Relaxed structures: CdInAlO4

One point defect at a time was put into CdInAlO4: O vacancy (site 2 of 4); Al vacancy; In-on-Cd antisite. The perfect cell has 28 atoms. Its lattice was held, and the atoms relaxed.

A neutral Al vacancy in CdInAlO4 (R3m), 28-atom cell, spin-polarized, relaxed in PBE (VASP):
{"group": "R3m", "cell": {"a": 6.723, "c": 27.269}, "sites": [["Al", "9b", 0.168, 0.336, 0.5499], ["Cd", "3a", 0, 0, 0.7766], ["Cd", "9b", 0.1695, 0.3391, 0.1121], ["In", "3a", 0, 0, 0.9922], ["In", "9b", 0.0032, 0.5016, 0.9902], ["O", "3a", 0, 0, 0.1385], ["O", "3a", 0, 0, 0.2897], ["O", "3a", 0, 0, 0.6971], ["O", "3a", 0, 0, 0.8846], ["O", "9b", 0.0019, 0.501, 0.6987], ["O", "9b", 0.1677, 0.3353, 0.6193], ["O", "9b", 0.1693, 0.3386, 0.4816], ["O", "9b", 0.1865, 0.373, 0.2166]]}

A neutral In-on-Cd antisite in CdInAlO4 (R3m), 28-atom cell, relaxed in PBE (VASP):
{"group": "R3m", "cell": {"a": 6.723, "c": 27.269}, "sites": [["Al", "3a", 0, 0, 0.2156], ["Al", "9b", 0.0019, 0.5009, 0.2167], ["Cd", "9b", 0.0011, 0.5006, 0.7773], ["In", "3a", 0, 0, 0.7806], ["In", "3a", 0, 0, 0.9903], ["In", "9b", 0.0013, 0.5006, 0.9909], ["O", "3a", 0, 0, 0.1479], ["O", "3a", 0, 0, 0.2844], ["O", "3a", 0, 0, 0.7021], ["O", "3a", 0, 0, 0.8844], ["O", "9b", 0.0034, 0.5017, 0.2858], ["O", "9b", 0.1668, 0.3335, 0.0305], ["O", "9b", 0.1687, 0.3373, 0.2164], ["O", "9b", 0.1715, 0.3431, 0.4805]]}
